Relaxed structures: Pb5S4Se

Hydrostatic pressure was applied to Pb5S4Se. The atoms and the lattice relaxed at each pressure.

Pb5S4Se (I4/mmm), at 1.5 GPa, relaxed in LDA (VASP):
{"group": "I4/mmm", "cell": {"a": 4.135, "c": 29.224}, "sites": [["Pb", "2a", 0, 0, 0], ["Pb", "4e", 0, 0, 0.1999], ["Pb", "4e", 0, 0, 0.3978], ["S", "4e", 0, 0, 0.1005], ["S", "4e", 0, 0, 0.2991], ["Se", "2b", 0, 0, 0.5]]}

Pb5S4Se (I4/mmm), at 3 GPa, relaxed in LDA (VASP):
{"group": "I4/mmm", "cell": {"a": 4.107, "c": 29.028}, "sites": [["Pb", "2a", 0, 0, 0], ["Pb", "4e", 0, 0, 0.1999], ["Pb", "4e", 0, 0, 0.3977], ["S", "4e", 0, 0, 0.1004], ["S", "4e", 0, 0, 0.2991], ["Se", "2b", 0, 0, 0.5]]}

Pb5S4Se (I4/mmm), at 4.5 GPa, relaxed in LDA (VASP):
{"group": "I4/mmm", "cell": {"a": 4.08, "c": 28.842}, "sites": [["Pb", "2a", 0, 0, 0], ["Pb", "4e", 0, 0, 0.1998], ["Pb", "4e", 0, 0, 0.3978], ["S", "4e", 0, 0, 0.1003], ["S", "4e", 0, 0, 0.299], ["Se", "2b", 0, 0, 0.5]]}

Pb5S4Se (I4/mmm), at 6 GPa, relaxed in LDA (VASP):
{"group": "I4/mmm", "cell": {"a": 4.055, "c": 28.669}, "sites": [["Pb", "2a", 0, 0, 0], ["Pb", "4e", 0, 0, 0.1998], ["Pb", "4e", 0, 0, 0.3977], ["S", "4e", 0, 0, 0.1002], ["S", "4e", 0, 0, 0.2989], ["Se", "2b", 0, 0, 0.5]]}
